AuPAsI (Pmm2)

AuPAsI was built from AgSbAsI (Pmc21; itself made from SnS by substitution) by replacing Sb by P, then replacing Ag by Au.

GPAW relaxed the cell in PBEsol, with GPAW's PBE PAW data sets, plane waves to 550 eV, Gaussian smearing of 0.1 eV.

Computing times, on virtual CPUs of a shared server
Method | k-points | One run
PBEsol (GPAW) | 12×9×7 | 1.9 min on 2 CPUs
r2SCAN+rVV10 (VASP) | 12×9×7 | not given
HSEsol (VASP) | 7×5×4 | not given
One run is the wall time to compute the 4-atom cell from scratch, at fixed geometry with those k-points, plus any analysis of its bands, orbitals and charges, which differs between methods.

The cell's proportions changed by 28% as it relaxed. The relaxed crystal lies within 0.1 Å of the higher symmetry P4mm. In a test of crystals so near a higher symmetry, about one in twenty had stopped over 1 meV per atom short of its minimum. The density of states is a broadened average over interpolated bands, and can be 20% or more from the value at the Fermi level itself. The formation energy's elemental references include the I2 molecule and orthorhombic P. The Fermi velocity is from interpolated bands, which at times puts it 10 to 20% too low.

Property | PBEsol
Formation energy (eV/atom) | 0.261
Volume per atom (Å³) | 22.99
Density of states at E_F (states/eV per atom) | 0.46
Highest phonon at Γ (cm⁻¹) | 280
Mean Fermi velocity (10⁵ m/s) | 7.3

It has no band gap in PBEsol. The machine-learned potential PET-MAD-S 1.6 has no result, as it relaxes the parent to another structure.

At 0 K, PBEsol finds no imaginary vibration at the zone centre, though local-orbital PBEsol in the program SIESTA finds almost no stiffness against one strain. In PBEsol it is unstable against its elements.

The crystal is orthorhombic (Pmm2). Its primitive cell in extended XYZ format, in Å:
4
Lattice="3.9013 0 0 0 -3.8587 0 0 0 -6.11" pbc="T T T"
As 0 -1.929 -1.844
Au 1.951 0 -1.523
P 0 -1.929 -4.182
I 1.951 0 -4.671